Ta2Nb3Mn (R-3m)

Ta2Nb3Mn was derived from Ta2V3Co (R-3m) by replacing Co by Mn, then replacing V by Nb.

The geometry is from r2SCAN (500 eV cutoff) under symmetry constraints. Values from the hybrid HSE06, PBEsol and the machine-learned potential MACE-MPA-0 follow a separate relaxation.

Computing times, on virtual CPUs of a shared AMD EPYC server
Method | k-points | One run
r2SCAN | 9×9×9 | 51 s on 1 CPU
PBEsol | 9×9×9 | 37 s on 1 CPU
r2SCAN+rVV10 | 9×9×9 | 41 s on 1 CPU
HSE06 | 7×7×7 | 42 s on 4 CPUs
MACE-MPA-0 | n/a | under 1 s on 1 CPU
One run is the wall time to compute the 6-atom cell from scratch, at fixed geometry with those k-points, plus any analysis of its bands, orbitals and charges, which differs between methods.

The properties listed below are for a state with no moment on Mn. The formation energy's elemental references include antiferromagnetic fcc Mn. HSE06 tends to make a metal's bands too wide and its moments too large, so a GGA is often nearer to measurement. The density of states is a broadened average over interpolated bands, and can be 20% or more from the value at the Fermi level itself.

Property | Method and value
Formation energy (eV/atom) | r2SCAN gives 0.087, HSE06 gives 0.247, PBEsol gives 0.037, MACE-MPA-0 gives 0.093
Volume per atom (Å³) | r2SCAN gives 17.22, HSE06 gives 17.14, PBEsol gives 16.84, MACE-MPA-0 gives 17.44
Bulk modulus (GPa) | HSE06 gives 206, PBEsol gives 205, MACE-MPA-0 gives 184
Density of states at E_F (states/eV per atom) | r2SCAN gives 0.48, HSE06 gives 0.35, PBEsol gives 0.55
Shear modulus (GPa) | HSE06 gives 87, PBEsol gives 71, MACE-MPA-0 gives 53
Debye temperature from elasticity (K) | HSE06 gives 359, PBEsol gives 324, MACE-MPA-0 gives 284
Highest phonon at Γ (cm⁻¹) | r2SCAN gives 360, HSE06 gives 363, PBEsol gives 365, MACE-MPA-0 gives 304

It has no band gap in r2SCAN, and the states at the Fermi level are mainly Nb d and Ta d. It has none in HSE06 either.

At 0 K, r2SCAN finds no imaginary vibration at the zone centre. In r2SCAN it is unstable against its elements.

The crystal is trigonal, R-3m (No. 166, hexagonal axes), with a = 5.442 Å, c = 12.086 Å. Its sites are Nb 9d (0, 1/2, 1/2); Mn 3a (0, 0, 0); Ta 6c (0, 0, 0.3759).